BaCaV2O7 (C2)

This crystal was built from Ca2V2O7 (C2/m) by replacing 50% of the Ca by Cd in an ordered pattern, then replacing Cd by Ba.

How was it computed?
We optimised the atoms and lattice with plane-wave HSE06 in our DFT code, keeping the symmetry. For comparison we relaxed it with r2SCAN (our DFT code) and the machine-learned potential PET-OMAD-S.

Computing times, on virtual CPUs of a shared AMD EPYC server
Method | k-points | One run
HSE06 (our DFT code) | 3×3×3 | 80 s on 1 CPU
r2SCAN (our DFT code) | 5×5×6 | 2 min on 1 CPU
r2SCAN+D3(BJ)-ATM (our DFT code) | 5×5×6 | 64 s on 1 CPU
r2SCANh (our DFT code) | 3×3×3 | 1.8 min on 1 CPU
HSE06+BSE (VASP) | 4×4×5 | not given
PET-OMAD-S | n/a | under 1 s on 1 CPU
One run is the wall time to compute the 11-atom cell from scratch, at fixed geometry with those k-points, plus any analysis of its bands, orbitals and charges, which differs between methods. Semilocal runs correct the energies, forces and stresses of HSE06 (our DFT code) and r2SCANh (our DFT code) for a coarse k-mesh, and a single run's time leaves them out. The time of a method with +BSE in its name includes its semilocal bands and screening, but not the run whose gap it borrows.

The HSE06 k-mesh is coarse, which can put its gap about 0.05 eV off.

Where are the atoms?
The crystal is monoclinic (C2). Its primitive cell in extended XYZ format, in Å:
11
Lattice="3.8253 -4.8228 0.0927 3.8253 4.8228 0.0927 -1.0229 0 4.8457" pbc="T T T"
O 3.314 -4.299 2.516
O 2.046 0.002 3.504
O 4.582 0.002 1.528
O 1.807 1.254 1.101
O 5.354 -1.428 3.761
O 4.82 1.254 3.931
O 1.274 -1.428 1.27
Ba 3.825 -2.05 0.093
Ca 3.825 1.791 0.093
V 1.189 0.04 2.074
V 5.438 0.04 2.958

What is known of its stability?
At 0 K, PBEsol in our DFT code finds no imaginary vibration at the zone centre.

What does the calculation predict?
Property | Method and value
Band gap (eV) | HSE06 gives 5.05, r2SCAN gives 3.73
Formation energy (eV/atom) | HSE06 gives −2.876, r2SCAN gives −3.003
Volume per atom (Å³) | HSE06 gives 16.34, r2SCAN gives 16.24, PET-OMAD-S gives 16.05
Bulk modulus (GPa) | HSE06 gives 66, r2SCAN gives 66, PET-OMAD-S gives 62
Shear modulus (GPa) | HSE06 gives 25, r2SCAN gives 24, PET-OMAD-S gives 21

In HSE06 the gap is indirect. TASK in the program GPAW has no result, as it didn't converge within the allowed steps. Excitons were added by the Bethe-Salpeter equation (HSE06+BSE, in VASP), on PBEsol bands moved rigidly to the gap of HSE06. In tests, such excitons' binding energies lay up to 35% above those of published calculations. The ions are held still. In a polar crystal their screening weakens the real binding, at times severalfold if it is well under 1 eV. The equation's k-mesh and limited bands can put its refractive index 5% off, or 10% near the absorption edge. HSE06's gap is often 1 to 3 eV too narrow in a wide-gap crystal, and about 1 eV in a thin film, which puts the excitons too low by as much, and an index up to 15% too high. In HSE06+BSE, the lowest direct exciton's binding energy is 2.23 eV, the lowest bright exciton's energy is 3.49 eV and the mean refractive index at 589 nm is 1.95. The binding energy counts from the smallest direct gap, and that exciton is dark or weak.